Relaxed structures: Sc3NbN4

In Sc3NbN4, every Sc atom was replaced by Y or Lu. Each began in the structure of Sc3NbN4, and the atoms and the lattice relaxed within its symmetry.

Sc3NbN4 (Cmmm), relaxed in PBEsol (our DFT code):
{"group": "Cmmm", "cell": {"a": 6.289, "b": 8.84, "c": 3.116}, "sites": [["N", "4h", 0.2459, 0.5, 0.5], ["N", "4i", 0, 0.2542, 0], ["Nb", "2b", 0, 0.5, 0], ["Sc", "2a", 0, 0, 0], ["Sc", "4f", 0.25, 0.25, 0.5]]}

Sc3NbN4 (Cmmm), relaxed in vdW-DF3-opt1 (Quantum ESPRESSO):
{"group": "Cmmm", "cell": {"a": 6.304, "b": 8.862, "c": 3.124}, "sites": [["N", "4h", 0.2464, 0.5, 0.5], ["N", "4i", 0, 0.2539, 0], ["Nb", "2b", 0, 0.5, 0], ["Sc", "2a", 0, 0, 0], ["Sc", "4f", 0.25, 0.25, 0.5]]}

Sc3NbN4 (Cmmm), relaxed in HSE06 (our DFT code):
{"group": "Cmmm", "cell": {"a": 6.312, "b": 8.863, "c": 3.128}, "sites": [["N", "4h", 0.247, 0.5, 0.5], ["N", "4i", 0, 0.2551, 0], ["Nb", "2b", 0, 0.5, 0], ["Sc", "2a", 0, 0, 0], ["Sc", "4f", 0.25, 0.25, 0.5]]}

Y3NbN4 (Cmmm), relaxed in r2SCAN (our DFT code):
{"group": "Cmmm", "cell": {"a": 6.737, "b": 9.462, "c": 3.342}, "sites": [["N", "4h", 0.2327, 0.5, 0.5], ["N", "4i", 0, 0.263, 0], ["Nb", "2b", 0, 0.5, 0], ["Y", "2a", 0, 0, 0], ["Y", "4f", 0.25, 0.25, 0.5]]}

Y3NbN4 (Cmmm), relaxed in PBEsol (our DFT code):
{"group": "Cmmm", "cell": {"a": 6.687, "b": 9.385, "c": 3.312}, "sites": [["N", "4h", 0.2317, 0.5, 0.5], ["N", "4i", 0, 0.2635, 0], ["Nb", "2b", 0, 0.5, 0], ["Y", "2a", 0, 0, 0], ["Y", "4f", 0.25, 0.25, 0.5]]}

Y3NbN4 (Cmmm), relaxed in vdW-DF3-opt1 (Quantum ESPRESSO):
{"group": "Cmmm", "cell": {"a": 6.704, "b": 9.412, "c": 3.322}, "sites": [["N", "4h", 0.2323, 0.5, 0.5], ["N", "4i", 0, 0.2629, 0], ["Nb", "2b", 0, 0.5, 0], ["Y", "2a", 0, 0, 0], ["Y", "4f", 0.25, 0.25, 0.5]]}

Y3NbN4 (Cmmm), relaxed in HSE06 (our DFT code):
{"group": "Cmmm", "cell": {"a": 6.707, "b": 9.412, "c": 3.328}, "sites": [["N", "4h", 0.2329, 0.5, 0.5], ["N", "4i", 0, 0.2647, 0], ["Nb", "2b", 0, 0.5, 0], ["Y", "2a", 0, 0, 0], ["Y", "4f", 0.25, 0.25, 0.5]]}

Lu3NbN4 (Cmmm), relaxed in PBEsol (our DFT code):
{"group": "Cmmm", "cell": {"a": 6.529, "b": 9.171, "c": 3.236}, "sites": [["Lu", "2a", 0, 0, 0], ["Lu", "4f", 0.25, 0.25, 0.5], ["N", "4h", 0.2388, 0.5, 0.5], ["N", "4i", 0, 0.2579, 0], ["Nb", "2b", 0, 0.5, 0]]}

Lu3NbN4 (Cmmm), relaxed in HSE06 (our DFT code):
{"group": "Cmmm", "cell": {"a": 6.581, "b": 9.238, "c": 3.263}, "sites": [["Lu", "2a", 0, 0, 0], ["Lu", "4f", 0.25, 0.25, 0.5], ["N", "4h", 0.2386, 0.5, 0.5], ["N", "4i", 0, 0.2599, 0], ["Nb", "2b", 0, 0.5, 0]]}

Lu3NbN4 (Cmmm), held on the lattice of Sc3NbN4, relaxed in r2SCAN (our DFT code):
{"group": "Cmmm", "cell": {"a": 6.333, "b": 8.905, "c": 3.139}, "sites": [["Lu", "2a", 0, 0, 0], ["Lu", "4f", 0.25, 0.25, 0.5], ["N", "4h", 0.2404, 0.5, 0.5], ["N", "4i", 0, 0.2568, 0], ["Nb", "2b", 0, 0.5, 0]]}

Lu3NbN4 (Cmmm), held on the lattice of Sc3NbN4, relaxed in PBEsol (our DFT code):
{"group": "Cmmm", "cell": {"a": 6.289, "b": 8.84, "c": 3.116}, "sites": [["Lu", "2a", 0, 0, 0], ["Lu", "4f", 0.25, 0.25, 0.5], ["N", "4h", 0.2397, 0.5, 0.5], ["N", "4i", 0, 0.257, 0], ["Nb", "2b", 0, 0.5, 0]]}

Lu3NbN4 (Cmmm), held on the lattice of Sc3NbN4, relaxed in HSE06 (our DFT code):
{"group": "Cmmm", "cell": {"a": 6.312, "b": 8.863, "c": 3.128}, "sites": [["Lu", "2a", 0, 0, 0], ["Lu", "4f", 0.25, 0.25, 0.5], ["N", "4h", 0.239, 0.5, 0.5], ["N", "4i", 0, 0.2587, 0], ["Nb", "2b", 0, 0.5, 0]]}
